Relaxed structures: ScHfZr2N

In ScHfZr2N, every Sc atom was replaced by Y or Lu. Each began in the structure of ScHfZr2N, and the atoms and the lattice relaxed within its symmetry.

ScHfZr2N (P4/mmm), relaxed in PBEsol (our DFT code):
{"group": "P4/mmm", "cell": {"a": 4.551, "c": 4.403}, "sites": [["Hf", "1c", 0.5, 0.5, 0], ["N", "1d", 0.5, 0.5, 0.5], ["Sc", "1a", 0, 0, 0], ["Zr", "2e", 0, 0.5, 0.5]]}

ScHfZr2N (P4/mmm), relaxed in mBEEF (VASP):
{"group": "P4/mmm", "cell": {"a": 4.588, "c": 4.401}, "sites": [["Hf", "1c", 0.5, 0.5, 0], ["N", "1d", 0.5, 0.5, 0.5], ["Sc", "1a", 0, 0, 0], ["Zr", "2e", 0, 0.5, 0.5]]}

YHfZr2N (P4/mmm), relaxed in PBEsol (our DFT code):
{"group": "P4/mmm", "cell": {"a": 4.639, "c": 4.441}, "sites": [["Hf", "1c", 0.5, 0.5, 0], ["N", "1d", 0.5, 0.5, 0.5], ["Y", "1a", 0, 0, 0], ["Zr", "2e", 0, 0.5, 0.5]]}

YHfZr2N (P4/mmm), relaxed in mBEEF (VASP):
{"group": "P4/mmm", "cell": {"a": 4.694, "c": 4.43}, "sites": [["Hf", "1c", 0.5, 0.5, 0], ["N", "1d", 0.5, 0.5, 0.5], ["Y", "1a", 0, 0, 0], ["Zr", "2e", 0, 0.5, 0.5]]}

LuHfZr2N (P4/mmm), relaxed in PBEsol (our DFT code):
{"group": "P4/mmm", "cell": {"a": 4.598, "c": 4.426}, "sites": [["Hf", "1c", 0.5, 0.5, 0], ["Lu", "1a", 0, 0, 0], ["N", "1d", 0.5, 0.5, 0.5], ["Zr", "2e", 0, 0.5, 0.5]]}

LuHfZr2N (P4/mmm), relaxed in mBEEF (VASP):
{"group": "P4/mmm", "cell": {"a": 4.645, "c": 4.437}, "sites": [["Hf", "1c", 0.5, 0.5, 0], ["Lu", "1a", 0, 0, 0], ["N", "1d", 0.5, 0.5, 0.5], ["Zr", "2e", 0, 0.5, 0.5]]}

YHfZr2N (P4/mmm), held on the lattice of ScHfZr2N, relaxed in r2SCAN (our DFT code):
{"group": "P4/mmm", "cell": {"a": 4.614, "c": 4.423}, "sites": [["Hf", "1c", 0.5, 0.5, 0], ["N", "1d", 0.5, 0.5, 0.5], ["Y", "1a", 0, 0, 0], ["Zr", "2e", 0, 0.5, 0.5]]}

YHfZr2N (P4/mmm), held on the lattice of ScHfZr2N, relaxed in PBEsol (our DFT code):
{"group": "P4/mmm", "cell": {"a": 4.551, "c": 4.403}, "sites": [["Hf", "1c", 0.5, 0.5, 0], ["N", "1d", 0.5, 0.5, 0.5], ["Y", "1a", 0, 0, 0], ["Zr", "2e", 0, 0.5, 0.5]]}

YHfZr2N (P4/mmm), held on the lattice of ScHfZr2N, relaxed in mBEEF (VASP):
{"group": "P4/mmm", "cell": {"a": 4.588, "c": 4.401}, "sites": [["Hf", "1c", 0.5, 0.5, 0], ["N", "1d", 0.5, 0.5, 0.5], ["Y", "1a", 0, 0, 0], ["Zr", "2e", 0, 0.5, 0.5]]}
